Relaxed structures: Ti3ZrO

In Ti3ZrO, every Ti atom was replaced by Sn or Pt. Each began in the structure of Ti3ZrO, and the atoms and the lattice relaxed within its symmetry.

Ti3ZrO (Pm-3m), relaxed in LDA (GPAW):
{"group": "Pm-3m", "cell": {"a": 4.152}, "sites": [["O", "1b", 0.5, 0.5, 0.5], ["Ti", "3c", 0, 0.5, 0.5], ["Zr", "1a", 0, 0, 0]]}

Ti3ZrO (Pm-3m), relaxed in rMS-RPBEl (VASP):
{"group": "Pm-3m", "cell": {"a": 4.259}, "sites": [["O", "1b", 0.5, 0.5, 0.5], ["Ti", "3c", 0, 0.5, 0.5], ["Zr", "1a", 0, 0, 0]]}

Ti3ZrO (Pm-3m), relaxed in r2SCAN+rVV10 (VASP):
{"group": "Pm-3m", "cell": {"a": 4.232}, "sites": [["O", "1b", 0.5, 0.5, 0.5], ["Ti", "3c", 0, 0.5, 0.5], ["Zr", "1a", 0, 0, 0]]}

Ti3ZrO (Pm-3m), relaxed in HSE06 (VASP):
{"group": "Pm-3m", "cell": {"a": 4.229}, "sites": [["O", "1b", 0.5, 0.5, 0.5], ["Ti", "3c", 0, 0.5, 0.5], ["Zr", "1a", 0, 0, 0]]}

Ti3ZrO (Pm-3m), relaxed in vdW-DF2 (SIESTA):
{"group": "Pm-3m", "cell": {"a": 4.328}, "sites": [["O", "1b", 0.5, 0.5, 0.5], ["Ti", "3c", 0, 0.5, 0.5], ["Zr", "1a", 0, 0, 0]]}

Sn3ZrO (Pm-3m), unstable to distortion according to a learned potential, relaxed in PBEsol (VASP):
{"group": "Pm-3m", "cell": {"a": 4.642}, "sites": [["O", "1b", 0.5, 0.5, 0.5], ["Sn", "3c", 0, 0.5, 0.5], ["Zr", "1a", 0, 0, 0]]}

Sn3ZrO (Pm-3m), unstable to distortion according to a learned potential, relaxed in rMS-RPBEl (VASP):
{"group": "Pm-3m", "cell": {"a": 4.672}, "sites": [["O", "1b", 0.5, 0.5, 0.5], ["Sn", "3c", 0, 0.5, 0.5], ["Zr", "1a", 0, 0, 0]]}

Sn3ZrO (Pm-3m), unstable to distortion according to a learned potential, relaxed in r2SCAN+rVV10 (VASP):
{"group": "Pm-3m", "cell": {"a": 4.645}, "sites": [["O", "1b", 0.5, 0.5, 0.5], ["Sn", "3c", 0, 0.5, 0.5], ["Zr", "1a", 0, 0, 0]]}

Sn3ZrO (Pm-3m), unstable to distortion according to a learned potential, relaxed in vdW-DF2 (SIESTA):
{"group": "Pm-3m", "cell": {"a": 4.925}, "sites": [["O", "1b", 0.5, 0.5, 0.5], ["Sn", "3c", 0, 0.5, 0.5], ["Zr", "1a", 0, 0, 0]]}

Pt3ZrO (Pm-3m), unstable to distortion according to a learned potential, relaxed in PBEsol (VASP):
{"group": "Pm-3m", "cell": {"a": 4.259}, "sites": [["O", "1b", 0.5, 0.5, 0.5], ["Pt", "3c", 0, 0.5, 0.5], ["Zr", "1a", 0, 0, 0]]}

Pt3ZrO (Pm-3m), unstable to distortion according to a learned potential, relaxed in LDA (GPAW):
{"group": "Pm-3m", "cell": {"a": 4.22}, "sites": [["O", "1b", 0.5, 0.5, 0.5], ["Pt", "3c", 0, 0.5, 0.5], ["Zr", "1a", 0, 0, 0]]}

Pt3ZrO (Pm-3m), unstable to distortion according to a learned potential, relaxed in rMS-RPBEl (VASP):
{"group": "Pm-3m", "cell": {"a": 4.281}, "sites": [["O", "1b", 0.5, 0.5, 0.5], ["Pt", "3c", 0, 0.5, 0.5], ["Zr", "1a", 0, 0, 0]]}

Pt3ZrO (Pm-3m), unstable to distortion according to a learned potential, relaxed in r2SCAN+rVV10 (VASP):
{"group": "Pm-3m", "cell": {"a": 4.281}, "sites": [["O", "1b", 0.5, 0.5, 0.5], ["Pt", "3c", 0, 0.5, 0.5], ["Zr", "1a", 0, 0, 0]]}

Pt3ZrO (Pm-3m), unstable to distortion according to a learned potential, relaxed in HSE06 (VASP):
{"group": "Pm-3m", "cell": {"a": 4.277}, "sites": [["O", "1b", 0.5, 0.5, 0.5], ["Pt", "3c", 0, 0.5, 0.5], ["Zr", "1a", 0, 0, 0]]}

Pt3ZrO (Pm-3m), unstable to distortion according to a learned potential, relaxed in vdW-DF2 (SIESTA):
{"group": "Pm-3m", "cell": {"a": 4.459}, "sites": [["O", "1b", 0.5, 0.5, 0.5], ["Pt", "3c", 0, 0.5, 0.5], ["Zr", "1a", 0, 0, 0]]}

Pt3ZrO (Pm-3m), held on the lattice of Ti3ZrO, relaxed in r2SCAN (VASP):
{"group": "Pm-3m", "cell": {"a": 4.245}, "sites": [["O", "1b", 0.5, 0.5, 0.5], ["Pt", "3c", 0, 0.5, 0.5], ["Zr", "1a", 0, 0, 0]]}

Pt3ZrO (Pm-3m), held on the lattice of Ti3ZrO, relaxed in PBEsol (VASP):
{"group": "Pm-3m", "cell": {"a": 4.195}, "sites": [["O", "1b", 0.5, 0.5, 0.5], ["Pt", "3c", 0, 0.5, 0.5], ["Zr", "1a", 0, 0, 0]]}

Pt3ZrO (Pm-3m), held on the lattice of Ti3ZrO, relaxed in rMS-RPBEl (VASP):
{"group": "Pm-3m", "cell": {"a": 4.259}, "sites": [["O", "1b", 0.5, 0.5, 0.5], ["Pt", "3c", 0, 0.5, 0.5], ["Zr", "1a", 0, 0, 0]]}

Pt3ZrO (Pm-3m), held on the lattice of Ti3ZrO, relaxed in r2SCAN+rVV10 (VASP):
{"group": "Pm-3m", "cell": {"a": 4.232}, "sites": [["O", "1b", 0.5, 0.5, 0.5], ["Pt", "3c", 0, 0.5, 0.5], ["Zr", "1a", 0, 0, 0]]}

Pt3ZrO (Pm-3m), held on the lattice of Ti3ZrO, relaxed in vdW-DF2 (SIESTA):
{"group": "Pm-3m", "cell": {"a": 4.328}, "sites": [["O", "1b", 0.5, 0.5, 0.5], ["Pt", "3c", 0, 0.5, 0.5], ["Zr", "1a", 0, 0, 0]]}
